Relaxed structures: Ca2RhAu3Ga4

One point defect at a time was put into Ca2RhAu3Ga4: Rh-on-Au antisite (4-fold site); Rh-on-Au antisite (5-fold site). The perfect cell has 30 atoms. Its lattice was held, and the atoms relaxed.

Ca2RhAu3Ga4 (P-4m2), relaxed in r2SCAN (VASP):
{"group": "P-4m2", "cell": {"a": 4.184, "c": 11.067}, "sites": [["Au", "1b", 0.5, 0.5, 0], ["Au", "2g", 0, 0.5, 0.3573], ["Ca", "2g", 0, 0.5, 0.7505], ["Ga", "1c", 0.5, 0.5, 0.5], ["Ga", "1d", 0, 0, 0.5], ["Ga", "2g", 0, 0.5, 0.1293], ["Rh", "1a", 0, 0, 0]]}

Ca2RhAu3Ga4 (P-4m2), relaxed in PBEsol (GPAW):
{"group": "P-4m2", "cell": {"a": 4.161, "c": 11.109}, "sites": [["Au", "1b", 0.5, 0.5, 0], ["Au", "2g", 0, 0.5, 0.3569], ["Ca", "2g", 0, 0.5, 0.7516], ["Ga", "1c", 0.5, 0.5, 0.5], ["Ga", "1d", 0, 0, 0.5], ["Ga", "2g", 0, 0.5, 0.1302], ["Rh", "1a", 0, 0, 0]]}

A neutral Rh-on-Au antisite (4-fold site) in Ca2RhAu3Ga4 (P-4m2), 30-atom cell, relaxed in r2SCAN (VASP):
{"group": "C222", "cell": {"a": 5.918, "b": 17.753, "c": 11.067}, "sites": [["Au", "4g", 0, 0.1651, 0], ["Au", "4k", 0.25, 0.25, 0.3561], ["Au", "8l", 0.2497, 0.0834, 0.6457], ["Ca", "4k", 0.25, 0.25, 0.7555], ["Ca", "8l", 0.2484, 0.0826, 0.2431], ["Ga", "2c", 0, 0.5, 0.5], ["Ga", "2d", 0, 0, 0.5], ["Ga", "4h", 0, 0.1665, 0.5], ["Ga", "4h", 0, 0.3338, 0.5], ["Ga", "4k", 0.25, 0.25, 0.127], ["Ga", "8l", 0.2386, 0.4203, 0.8773], ["Rh", "2a", 0, 0, 0], ["Rh", "2b", 0, 0.5, 0], ["Rh", "4g", 0, 0.3319, 0]]}

A neutral Rh-on-Au antisite (4-fold site) in Ca2RhAu3Ga4 (P-4m2), 30-atom cell, relaxed in PBEsol (GPAW):
{"group": "C222", "cell": {"a": 5.884, "b": 17.652, "c": 11.109}, "sites": [["Au", "4g", 0, 0.1649, 0], ["Au", "4k", 0.25, 0.25, 0.3558], ["Au", "8l", 0.2497, 0.0833, 0.6464], ["Ca", "4k", 0.25, 0.25, 0.7568], ["Ca", "8l", 0.2479, 0.0827, 0.2417], ["Ga", "2c", 0, 0.5, 0.5], ["Ga", "2d", 0, 0, 0.5], ["Ga", "4h", 0, 0.1663, 0.5], ["Ga", "4h", 0, 0.334, 0.5], ["Ga", "4k", 0.25, 0.25, 0.128], ["Ga", "8l", 0.2377, 0.4204, 0.8764], ["Rh", "2a", 0, 0, 0], ["Rh", "2b", 0, 0.5, 0], ["Rh", "4g", 0, 0.3318, 0]]}

A neutral Rh-on-Au antisite (5-fold site) in Ca2RhAu3Ga4 (P-4m2), 30-atom cell, relaxed in r2SCAN (VASP):
30
Lattice="4.1843 4.1843 0 -8.3687 4.1843 0 0 0 11.0668" pbc="T T T"
Rh -4.184 4.184 0.012
Au -2.092 6.277 0.016
Ga -6.288 4.201 1.419
Ga -2.08 4.168 1.419
Ga 2.092 4.184 1.421
Ca 0 2.092 2.781
Ca -4.192 6.287 2.762
Ca 0.008 6.266 2.762
Au -6.288 4.2 3.954
Au -2.081 4.169 3.954
Au 2.092 4.184 3.963
Ga -4.184 4.184 5.517
Ga -2.092 6.277 5.51
Ga -0.005 0.048 5.604
Ga -2.045 2.089 5.609
Ga 2.045 2.095 5.609
Ga 0.005 4.136 5.604
Rh 0 2.092 7.023
Au -4.203 2.104 7.124
Au -4.166 6.264 7.124
Ca -6.287 4.193 8.308
Ca -2.081 4.176 8.308
Ca 2.092 4.184 8.285
Ga 0 2.092 9.487
Ga -4.18 2.094 9.663
Ga -4.188 6.275 9.663
Rh -0.007 0.025 11.046
Au -2.052 2.084 11.039
Au 2.052 2.1 11.039
Rh 0.007 4.16 11.046

A neutral Rh-on-Au antisite (5-fold site) in Ca2RhAu3Ga4 (P-4m2), 30-atom cell, relaxed in PBEsol (GPAW):
30
Lattice="4.1607 4.1607 0 -8.3214 4.1607 0 0 0 11.1088" pbc="T T T"
Rh -4.161 4.161 0.015
Au -2.08 6.241 0.019
Ga -2.065 4.141 1.434
Ga -6.256 4.18 1.434
Ga 2.08 4.161 1.438
Ca 0 2.08 2.784
Ca -4.167 6.25 2.761
Ca 0.006 6.232 2.761
Au -2.063 4.138 3.964
Au -6.258 4.183 3.964
Au 2.08 4.161 3.977
Ga -4.161 4.161 5.532
Ga -2.08 6.241 5.525
Ga -0.004 0.045 5.63
Ga -2.039 2.075 5.636
Ga 2.039 2.086 5.636
Ga 0.004 4.116 5.63
Rh 0 2.08 7.053
Au -4.185 2.098 7.158
Au -4.137 6.224 7.158
Ca -2.066 4.15 8.349
Ca -6.256 4.171 8.349
Ca 2.08 4.161 8.321
Ga 0 2.08 9.509
Ga -4.157 2.084 9.689
Ga -4.164 6.238 9.689
Rh -0.009 0.024 11.085
Au -2.038 2.071 11.077
Au 2.038 2.09 11.077
Rh 0.009 4.137 11.085
